Relaxed structures: HfZrLiCuSn4

In HfZrLiCuSn4, every Zr atom was replaced by Sc, Ti or Nb. Each began in the structure of HfZrLiCuSn4, and the atoms and the lattice relaxed within its symmetry.

HfZrLiCuSn4 (Pmm2), relaxed in optB86b-vdW (VASP):
{"group": "Pmm2", "cell": {"a": 4.15, "b": 4.171, "c": 9.304}, "sites": [["Cu", "1c", 0.5, 0, 0.2437], ["Hf", "1a", 0, 0, 0.9957], ["Li", "1b", 0, 0.5, 0.2462], ["Sn", "1a", 0, 0, 0.4224], ["Sn", "1b", 0, 0.5, 0.7485], ["Sn", "1c", 0.5, 0, 0.7485], ["Sn", "1d", 0.5, 0.5, 0.0692], ["Zr", "1d", 0.5, 0.5, 0.5005]]}

HfScLiCuSn4 (Pmm2), relaxed in PBEsol (GPAW):
{"group": "Pmm2", "cell": {"a": 4.165, "b": 4.185, "c": 9.082}, "sites": [["Cu", "1c", 0.5, 0, 0.2434], ["Hf", "1a", 0, 0, 0.0032], ["Li", "1b", 0, 0.5, 0.2463], ["Sc", "1d", 0.5, 0.5, 0.4948], ["Sn", "1a", 0, 0, 0.4202], ["Sn", "1b", 0, 0.5, 0.7499], ["Sn", "1c", 0.5, 0, 0.7497], ["Sn", "1d", 0.5, 0.5, 0.067]]}

HfTiLiCuSn4 (Pmm2), relaxed in PBEsol (GPAW):
{"group": "Pmm2", "cell": {"a": 4.079, "b": 4.091, "c": 9.1}, "sites": [["Cu", "1c", 0.5, 0, 0.2497], ["Hf", "1a", 0, 0, 0.9922], ["Li", "1b", 0, 0.5, 0.2511], ["Sn", "1a", 0, 0, 0.4306], ["Sn", "1b", 0, 0.5, 0.74], ["Sn", "1c", 0.5, 0, 0.7403], ["Sn", "1d", 0.5, 0.5, 0.0691], ["Ti", "1d", 0.5, 0.5, 0.5015]]}

HfNbLiCuSn4 (Pmm2), relaxed in PBEsol (GPAW):
{"group": "Pmm2", "cell": {"a": 4.051, "b": 4.06, "c": 9.222}, "sites": [["Cu", "1c", 0.5, 0, 0.2476], ["Hf", "1a", 0, 0, 0.9898], ["Li", "1b", 0, 0.5, 0.2488], ["Nb", "1d", 0.5, 0.5, 0.5084], ["Sn", "1a", 0, 0, 0.4267], ["Sn", "1b", 0, 0.5, 0.7422], ["Sn", "1c", 0.5, 0, 0.7432], ["Sn", "1d", 0.5, 0.5, 0.068]]}

HfNbLiCuSn4 (Pmm2), relaxed in optB86b-vdW (VASP):
{"group": "Pmm2", "cell": {"a": 4.086, "b": 4.099, "c": 9.296}, "sites": [["Cu", "1c", 0.5, 0, 0.2468], ["Hf", "1a", 0, 0, 0.99], ["Li", "1b", 0, 0.5, 0.2486], ["Nb", "1d", 0.5, 0.5, 0.5088], ["Sn", "1a", 0, 0, 0.4264], ["Sn", "1b", 0, 0.5, 0.7428], ["Sn", "1c", 0.5, 0, 0.7437], ["Sn", "1d", 0.5, 0.5, 0.0676]]}

HfNbLiCuSn4 (Pmm2), held on the lattice of HfZrLiCuSn4, relaxed in r2SCAN (VASP):
{"group": "Pmm2", "cell": {"a": 4.144, "b": 4.161, "c": 9.349}, "sites": [["Cu", "1c", 0.5, 0, 0.2466], ["Hf", "1a", 0, 0, 0.9896], ["Li", "1b", 0, 0.5, 0.2492], ["Nb", "1d", 0.5, 0.5, 0.5094], ["Sn", "1a", 0, 0, 0.4238], ["Sn", "1b", 0, 0.5, 0.7419], ["Sn", "1c", 0.5, 0, 0.7433], ["Sn", "1d", 0.5, 0.5, 0.0708]]}

HfNbLiCuSn4 (Pmm2), held on the lattice of HfZrLiCuSn4, relaxed in PBEsol (GPAW):
{"group": "Pmm2", "cell": {"a": 4.113, "b": 4.13, "c": 9.241}, "sites": [["Cu", "1c", 0.5, 0, 0.2472], ["Hf", "1a", 0, 0, 0.9902], ["Li", "1b", 0, 0.5, 0.2491], ["Nb", "1d", 0.5, 0.5, 0.5085], ["Sn", "1a", 0, 0, 0.4264], ["Sn", "1b", 0, 0.5, 0.7421], ["Sn", "1c", 0.5, 0, 0.743], ["Sn", "1d", 0.5, 0.5, 0.0683]]}
